Relaxed structures: BaCa2Sn

Films of BaCa2Sn with (001) faces were cut to different thicknesses. Each has the bulk's composition, and bare surfaces. Indices refer to the conventional cell of the ordered crystal (Cmcm). The in-plane lattice was held at the bulk's, and all atoms relaxed.

BaCa2Sn (Cmcm), relaxed in r2SCAN+SOC:
{"group": "Cmcm", "cell": {"a": 5.165, "b": 13.574, "c": 9.13}, "sites": [["Ba", "4c", 0, 0.0571, 0.75], ["Ca", "8f", 0, 0.3464, 0.5539], ["Sn", "4c", 0, 0.2214, 0.25]]}

The (001) surface of BaCa2Sn (Cmcm), 4.5 Å film, relaxed in r2SCAN:
4
Lattice="5.1693 0 0 -2.5847 6.7885 0 0 0 16.5409" pbc="T T F"
Ca 0 4.674 6.609
Ba 0 0.924 8.27
Sn 2.585 3.754 8.27
Ca 0 4.674 9.932

The (001) surface of BaCa2Sn (Cmcm), 4.5 Å film, relaxed in PBEsol:
4
Lattice="5.115 0 0 -2.5575 6.6233 0 0 0 16.5409" pbc="T T F"
Ca 0 4.569 6.615
Ba 0 0.901 8.27
Sn 2.557 3.645 8.27
Ca 0 4.569 9.926

The (001) surface of BaCa2Sn (Cmcm), 4.5 Å film, relaxed in r2SCAN+SOC:
4
Lattice="5.1642 0 0 -2.5821 6.787 0 0 0 16.5409" pbc="T T F"
Ca 0 4.673 6.606
Ba 0 0.922 8.27
Sn 2.582 3.754 8.27
Ca 0 4.673 9.935

The (001) surface of BaCa2Sn (Cmcm), 9.0 Å film, relaxed in r2SCAN+SOC:
8
Lattice="5.1642 0 0 -2.5821 6.787 0 0 0 21.0483" pbc="T T F"
Ca 0 4.589 6.543
Ba 0 0.81 8.13
Sn 2.582 3.77 8.23
Ca 0 4.727 10.033
Ca 2.582 2.06 11.015
Sn 0 3.017 12.819
Ba 2.582 5.977 12.919
Ca 2.582 2.199 14.506

The (001) surface of BaCa2Sn (Cmcm), 13.5 Å film, relaxed in r2SCAN:
12
Lattice="5.1693 0 0 -2.5847 6.7885 0 0 0 25.5557" pbc="T T F"
Ca 0 4.603 6.514
Ba 0 0.83 8.137
Sn 2.585 3.785 8.198
Ca 0 4.74 10.004
Ca 2.585 2.102 10.993
Sn 0 3.021 12.778
Ba 2.585 6.036 12.778
Ca 2.585 2.102 14.563
Ca 0 4.74 15.552
Ba 0 0.83 17.419
Sn 2.585 3.785 17.358
Ca 0 4.603 19.042

The (001) surface of BaCa2Sn (Cmcm), 13.5 Å film, relaxed in PBEsol:
12
Lattice="5.115 0 0 -2.5575 6.6233 0 0 0 25.5557" pbc="T T F"
Ca 0 4.511 6.576
Ba 0 0.819 8.215
Sn 2.557 3.682 8.233
Ca 0 4.638 10.036
Ca 2.557 2.031 11.012
Sn 0 2.942 12.778
Ba 2.557 5.872 12.778
Ca 2.557 2.031 14.544
Ca 0 4.638 15.52
Ba 0 0.819 17.34
Sn 2.557 3.682 17.323
Ca 0 4.511 18.98

The (001) surface of BaCa2Sn (Cmcm), 13.5 Å film, relaxed in r2SCAN+SOC:
12
Lattice="5.1642 0 0 -2.5821 6.787 0 0 0 25.5557" pbc="T T F"
Ca 0 4.596 6.505
Ba 0 0.827 8.13
Sn 2.582 3.783 8.194
Ca 0 4.742 9.999
Ca 2.582 2.105 10.992
Sn 0 3.029 12.778
Ba 2.582 6.037 12.778
Ca 2.582 2.105 14.564
Ca 0 4.742 15.557
Ba 0 0.827 17.426
Sn 2.582 3.783 17.361
Ca 0 4.596 19.051

The (001) surface of BaCa2Sn (Cmcm), 18.0 Å film, relaxed in r2SCAN:
16
Lattice="5.1693 0 0 -2.5847 6.7885 0 0 0 30.0631" pbc="T T F"
Ca 0 4.581 6.485
Ba 0 0.807 8.111
Sn 2.585 3.765 8.169
Ca 0 4.724 9.972
Ca 2.585 2.089 10.961
Sn 0 3.004 12.748
Ba 2.585 6.012 12.765
Ca 2.585 2.086 14.536
Ca 0 4.703 15.527
Ba 0 0.776 17.298
Sn 2.585 3.784 17.315
Ca 0 4.699 19.102
Ca 2.585 2.065 20.091
Sn 0 3.024 21.894
Ba 2.585 5.982 21.952
Ca 2.585 2.208 23.579

The (001) surface of BaCa2Sn (Cmcm), 18.0 Å film, relaxed in PBEsol:
16
Lattice="5.115 0 0 -2.5575 6.6233 0 0 0 30.0631" pbc="T T F"
Ca 0 4.487 6.572
Ba 0 0.799 8.218
Sn 2.557 3.666 8.23
Ca 0 4.628 10.031
Ca 2.557 2.022 11.007
Sn 0 2.933 12.77
Ba 2.557 5.854 12.792
Ca 2.557 2.016 14.546
Ca 0 4.607 15.517
Ba 0 0.77 17.271
Sn 2.557 3.691 17.293
Ca 0 4.601 19.056
Ca 2.557 1.996 20.032
Sn 0 2.958 21.833
Ba 2.557 5.825 21.845
Ca 2.557 2.137 23.492

The (001) surface of BaCa2Sn (Cmcm), 18.0 Å film, relaxed in r2SCAN+SOC:
16
Lattice="5.1642 0 0 -2.5821 6.787 0 0 0 30.0631" pbc="T T F"
Ca 0 4.571 6.473
Ba 0 0.801 8.103
Sn 2.582 3.761 8.163
Ca 0 4.723 9.966
Ca 2.582 2.088 10.958
Sn 0 3.009 12.746
Ba 2.582 6.012 12.76
Ca 2.582 2.086 14.535
Ca 0 4.701 15.528
Ba 0 0.776 17.303
Sn 2.582 3.778 17.317
Ca 0 4.699 19.105
Ca 2.582 2.064 20.097
Sn 0 3.026 21.9
Ba 2.582 5.986 21.961
Ca 2.582 2.216 23.59
